Relaxed structures: BeAl

In BeAl at 8 GPa, every Al atom was replaced by Mg or Ga. Each began in the structure of BeAl, and the atoms and the lattice relaxed at 8 GPa within its symmetry.

BeAl (P-6m2), at 8 GPa, relaxed in PBE+D3(BJ) (VASP):
{"group": "P-6m2", "cell": {"a": 2.618, "c": 3.858}, "sites": [["Al", "1c", "1/3", "2/3", 0], ["Be", "1b", 0, 0, 0.5]]}

BeAl (P-6m2), at 8 GPa, relaxed in r2SCAN+D3(BJ) (VASP):
{"group": "P-6m2", "cell": {"a": 2.607, "c": 3.926}, "sites": [["Al", "1c", "1/3", "2/3", 0], ["Be", "1b", 0, 0, 0.5]]}

BeMg (P-6m2), at 8 GPa, relaxed in LDA (ABINIT):
{"group": "P-6m2", "cell": {"a": 2.727, "c": 4.069}, "sites": [["Be", "1b", 0, 0, 0.5], ["Mg", "1c", "1/3", "2/3", 0]]}

BeMg (P-6m2), at 8 GPa, relaxed in PBE+D3(BJ) (VASP):
{"group": "P-6m2", "cell": {"a": 2.726, "c": 4.068}, "sites": [["Be", "1b", 0, 0, 0.5], ["Mg", "1c", "1/3", "2/3", 0]]}

BeMg (P-6m2), at 8 GPa, relaxed in r2SCAN+D3(BJ) (VASP):
{"group": "P-6m2", "cell": {"a": 2.742, "c": 4.104}, "sites": [["Be", "1b", 0, 0, 0.5], ["Mg", "1c", "1/3", "2/3", 0]]}

BeGa (P-6m2), at 8 GPa, relaxed in LDA (ABINIT):
{"group": "P-6m2", "cell": {"a": 2.719, "c": 3.635}, "sites": [["Be", "1b", 0, 0, 0.5], ["Ga", "1c", "1/3", "2/3", 0]]}

BeGa (P-6m2), at 8 GPa, relaxed in PBE+D3(BJ) (VASP):
{"group": "P-6m2", "cell": {"a": 2.735, "c": 3.655}, "sites": [["Be", "1b", 0, 0, 0.5], ["Ga", "1c", "1/3", "2/3", 0]]}

BeGa (P-6m2), at 8 GPa, relaxed in r2SCAN+D3(BJ) (VASP):
{"group": "P-6m2", "cell": {"a": 2.724, "c": 3.686}, "sites": [["Be", "1b", 0, 0, 0.5], ["Ga", "1c", "1/3", "2/3", 0]]}
